Relaxed structures: Mo3TlTe3

Films of Mo3TlTe3 were cut with (0001) or (10-10) faces. Each has the bulk's composition, and bare surfaces. The in-plane lattice was held at the bulk's, and all atoms relaxed.

The (10-10) surface of Mo3TlTe3 (P63/m), 8.2 Å film, relaxed in PBEsol (Quantum ESPRESSO):
14
Lattice="9.4311 0 0 0 4.5535 0 0 0 19.0388" pbc="T T F"
Te 5.939 3.415 6.523
Te 2.725 1.138 6.949
Tl 0.004 3.415 7.046
Mo 5.294 1.138 8.114
Mo 3.786 3.415 8.322
Te 7.959 1.138 9.059
Mo 6.224 3.415 9.315
Mo 3.207 1.138 9.724
Te 1.472 3.415 9.98
Mo 5.645 1.138 10.717
Mo 4.137 3.415 10.925
Tl 9.427 1.138 11.993
Te 6.706 3.415 12.09
Te 3.492 1.138 12.515
